Relaxed structures: NaAlSe2

In NaAlSe2, every Al atom was replaced by Sc, Ga or In. Each began in the structure of NaAlSe2, and the atoms and the lattice relaxed within its symmetry.

NaAlSe2 (P-3m1), relaxed in BEEF-vdW (VASP):
{"group": "P-3m1", "cell": {"a": 3.781, "c": 6.991}, "sites": [["Al", "1b", 0, 0, 0.5], ["Na", "1a", 0, 0, 0], ["Se", "2d", "1/3", "2/3", 0.2961]]}

NaAlSe2 (P-3m1), relaxed in MS2 (GPAW):
{"group": "P-3m1", "cell": {"a": 3.735, "c": 6.906}, "sites": [["Al", "1b", 0, 0, 0.5], ["Na", "1a", 0, 0, 0], ["Se", "2d", "1/3", "2/3", 0.2973]]}

NaScSe2 (P-3m1), relaxed in r2SCAN (VASP):
{"group": "P-3m1", "cell": {"a": 3.9, "c": 7.042}, "sites": [["Na", "1a", 0, 0, 0], ["Sc", "1b", 0, 0, 0.5], ["Se", "2d", "1/3", "2/3", 0.2816]]}

NaScSe2 (P-3m1), relaxed in PBEsol (VASP):
{"group": "P-3m1", "cell": {"a": 3.857, "c": 7.045}, "sites": [["Na", "1a", 0, 0, 0], ["Sc", "1b", 0, 0, 0.5], ["Se", "2d", "1/3", "2/3", 0.2829]]}

NaScSe2 (P-3m1), relaxed in BEEF-vdW (VASP):
{"group": "P-3m1", "cell": {"a": 3.932, "c": 7.113}, "sites": [["Na", "1a", 0, 0, 0], ["Sc", "1b", 0, 0, 0.5], ["Se", "2d", "1/3", "2/3", 0.2823]]}

NaScSe2 (P-3m1), relaxed in MS2 (GPAW):
{"group": "P-3m1", "cell": {"a": 3.894, "c": 7.049}, "sites": [["Na", "1a", 0, 0, 0], ["Sc", "1b", 0, 0, 0.5], ["Se", "2d", "1/3", "2/3", 0.2821]]}

NaScSe2 (P-3m1), relaxed in HSE06 (VASP):
{"group": "P-3m1", "cell": {"a": 3.895, "c": 7.082}, "sites": [["Na", "1a", 0, 0, 0], ["Sc", "1b", 0, 0, 0.5], ["Se", "2d", "1/3", "2/3", 0.2836]]}

NaGaSe2 (P-3m1), relaxed in PBEsol (VASP):
{"group": "P-3m1", "cell": {"a": 3.768, "c": 6.95}, "sites": [["Ga", "1b", 0, 0, 0.5], ["Na", "1a", 0, 0, 0], ["Se", "2d", "1/3", "2/3", 0.2937]]}

NaGaSe2 (P-3m1), relaxed in BEEF-vdW (VASP):
{"group": "P-3m1", "cell": {"a": 3.852, "c": 7.024}, "sites": [["Ga", "1b", 0, 0, 0.5], ["Na", "1a", 0, 0, 0], ["Se", "2d", "1/3", "2/3", 0.2916]]}

NaGaSe2 (P-3m1), relaxed in MS2 (GPAW):
{"group": "P-3m1", "cell": {"a": 3.778, "c": 6.933}, "sites": [["Ga", "1b", 0, 0, 0.5], ["Na", "1a", 0, 0, 0], ["Se", "2d", "1/3", "2/3", 0.2939]]}

NaGaSe2 (P-3m1), relaxed in HSE06 (VASP):
{"group": "P-3m1", "cell": {"a": 3.785, "c": 6.963}, "sites": [["Ga", "1b", 0, 0, 0.5], ["Na", "1a", 0, 0, 0], ["Se", "2d", "1/3", "2/3", 0.2949]]}

NaInSe2 (P-3m1), relaxed in r2SCAN (VASP):
{"group": "P-3m1", "cell": {"a": 3.981, "c": 7.043}, "sites": [["In", "1b", 0, 0, 0.5], ["Na", "1a", 0, 0, 0], ["Se", "2d", "1/3", "2/3", 0.2788]]}

NaInSe2 (P-3m1), relaxed in PBEsol (VASP):
{"group": "P-3m1", "cell": {"a": 3.958, "c": 7.051}, "sites": [["In", "1b", 0, 0, 0.5], ["Na", "1a", 0, 0, 0], ["Se", "2d", "1/3", "2/3", 0.2799]]}

NaInSe2 (P-3m1), relaxed in BEEF-vdW (VASP):
{"group": "P-3m1", "cell": {"a": 4.046, "c": 7.132}, "sites": [["In", "1b", 0, 0, 0.5], ["Na", "1a", 0, 0, 0], ["Se", "2d", "1/3", "2/3", 0.2775]]}

NaInSe2 (P-3m1), relaxed in MS2 (GPAW):
{"group": "P-3m1", "cell": {"a": 3.965, "c": 7.041}, "sites": [["In", "1b", 0, 0, 0.5], ["Na", "1a", 0, 0, 0], ["Se", "2d", "1/3", "2/3", 0.2802]]}

NaInSe2 (P-3m1), relaxed in HSE06 (VASP):
{"group": "P-3m1", "cell": {"a": 3.975, "c": 7.079}, "sites": [["In", "1b", 0, 0, 0.5], ["Na", "1a", 0, 0, 0], ["Se", "2d", "1/3", "2/3", 0.2817]]}

NaGaSe2 (P-3m1), held on the lattice of NaAlSe2, relaxed in r2SCAN (VASP):
{"group": "P-3m1", "cell": {"a": 3.741, "c": 6.899}, "sites": [["Ga", "1b", 0, 0, 0.5], ["Na", "1a", 0, 0, 0], ["Se", "2d", "1/3", "2/3", 0.2909]]}

NaGaSe2 (P-3m1), held on the lattice of NaAlSe2, relaxed in PBEsol (VASP):
{"group": "P-3m1", "cell": {"a": 3.727, "c": 6.927}, "sites": [["Ga", "1b", 0, 0, 0.5], ["Na", "1a", 0, 0, 0], ["Se", "2d", "1/3", "2/3", 0.2922]]}

NaGaSe2 (P-3m1), held on the lattice of NaAlSe2, relaxed in BEEF-vdW (VASP):
{"group": "P-3m1", "cell": {"a": 3.781, "c": 6.991}, "sites": [["Ga", "1b", 0, 0, 0.5], ["Na", "1a", 0, 0, 0], ["Se", "2d", "1/3", "2/3", 0.2897]]}

NaGaSe2 (P-3m1), held on the lattice of NaAlSe2, relaxed in MS2 (GPAW):
{"group": "P-3m1", "cell": {"a": 3.735, "c": 6.906}, "sites": [["Ga", "1b", 0, 0, 0.5], ["Na", "1a", 0, 0, 0], ["Se", "2d", "1/3", "2/3", 0.2922]]}

NaGaSe2 (P-3m1), held on the lattice of NaAlSe2, relaxed in HSE06 (VASP):
{"group": "P-3m1", "cell": {"a": 3.734, "c": 6.937}, "sites": [["Ga", "1b", 0, 0, 0.5], ["Na", "1a", 0, 0, 0], ["Se", "2d", "1/3", "2/3", 0.2931]]}
